Relaxed structures: Cd2YBiO6

In Cd2YBiO6, every Bi atom was replaced by P, As or Sb. Each began in the structure of Cd2YBiO6, and the atoms and the lattice relaxed within its symmetry.

Cd2YBiO6 (R3), relaxed in LDA (VASP):
{"group": "R3", "cell": {"a": 5.632, "c": 14.737}, "sites": [["Bi", "3a", 0, 0, 0.5135], ["Cd", "3a", 0, 0, 0.2287], ["Cd", "3a", 0, 0, 0.7318], ["O", "9b", 0.0103, 0.3801, 0.7767], ["O", "9b", 0.0199, 0.7216, 0.6062], ["Y", "3a", 0, 0, 0.0086]]}

Cd2YBiO6 (R3), relaxed in vdW-DF-cx (SIESTA):
{"group": "R3", "cell": {"a": 5.741, "c": 14.853}, "sites": [["Bi", "3a", 0, 0, 0.5117], ["Cd", "3a", 0, 0, 0.2287], ["Cd", "3a", 0, 0, 0.7312], ["O", "9b", 0.0173, 0.7203, 0.6078], ["O", "9b", 0.0183, 0.3827, 0.7767], ["Y", "3a", 0, 0, 0.0059]]}

Cd2YPO6 (R-3), relaxed in vdW-DF-cx (SIESTA):
{"group": "R-3", "cell": {"a": 5.43, "c": 13.217}, "sites": [["Cd", "6c", 0, 0, 0.2562], ["O", "18f", 0.0494, 0.6164, 0.2431], ["P", "3b", 0, 0, 0.5], ["Y", "3a", 0, 0, 0]]}

Cd2YAsO6 (R3), relaxed in vdW-DF-cx (SIESTA):
{"group": "R3", "cell": {"a": 5.525, "c": 13.932}, "sites": [["As", "3a", 0, 0, 0.4853], ["Cd", "3a", 0, 0, 0.255], ["Cd", "3a", 0, 0, 0.7579], ["O", "9b", 0.025, 0.4107, 0.2248], ["O", "9b", 0.0823, 0.7054, 0.0688], ["Y", "3a", 0, 0, 0.9897]]}

Cd2YSbO6 (R3), relaxed in vdW-DF-cx (SIESTA):
{"group": "R3", "cell": {"a": 5.648, "c": 14.54}, "sites": [["Cd", "3a", 0, 0, 0.2324], ["Cd", "3a", 0, 0, 0.7369], ["O", "9b", 0.027, 0.7321, 0.6035], ["O", "9b", 0.0525, 0.3351, 0.1097], ["Sb", "3a", 0, 0, 0.5141], ["Y", "3a", 0, 0, 0.0082]]}

Cd2YSbO6 (R3), held on the lattice of Cd2YBiO6, relaxed in r2SCAN (our DFT code):
{"group": "R3", "cell": {"a": 5.688, "c": 14.89}, "sites": [["Cd", "3a", 0, 0, 0.23], ["Cd", "3a", 0, 0, 0.7364], ["O", "9b", 0.0301, 0.7363, 0.6013], ["O", "9b", 0.0594, 0.3447, 0.1116], ["Sb", "3a", 0, 0, 0.5163], ["Y", "3a", 0, 0, 0.0098]]}

Cd2YSbO6 (R3), held on the lattice of Cd2YBiO6, relaxed in PBEsol (our DFT code):
{"group": "R3", "cell": {"a": 5.671, "c": 14.867}, "sites": [["Cd", "3a", 0, 0, 0.2297], ["Cd", "3a", 0, 0, 0.7361], ["O", "9b", 0.0291, 0.734, 0.6019], ["O", "9b", 0.0569, 0.3424, 0.1112], ["Sb", "3a", 0, 0, 0.5163], ["Y", "3a", 0, 0, 0.01]]}

Cd2YSbO6 (R3), held on the lattice of Cd2YBiO6, relaxed in LDA (VASP):
{"group": "R3", "cell": {"a": 5.632, "c": 14.737}, "sites": [["Cd", "3a", 0, 0, 0.2646], ["Cd", "3a", 0, 0, 0.7702], ["O", "9b", 0.0081, 0.3892, 0.2222], ["O", "9b", 0.0671, 0.6952, 0.0645], ["Sb", "3a", 0, 0, 0.484], ["Y", "3a", 0, 0, 0.9898]]}

Cd2YSbO6 (R3), held on the lattice of Cd2YBiO6, relaxed in vdW-DF-cx (SIESTA):
{"group": "R3", "cell": {"a": 5.741, "c": 14.85}, "sites": [["Cd", "3a", 0, 0, 0.2649], ["Cd", "3a", 0, 0, 0.7699], ["O", "9b", 0.0024, 0.3864, 0.2227], ["O", "9b", 0.066, 0.6942, 0.0632], ["Sb", "3a", 0, 0, 0.4851], ["Y", "3a", 0, 0, 0.9914]]}
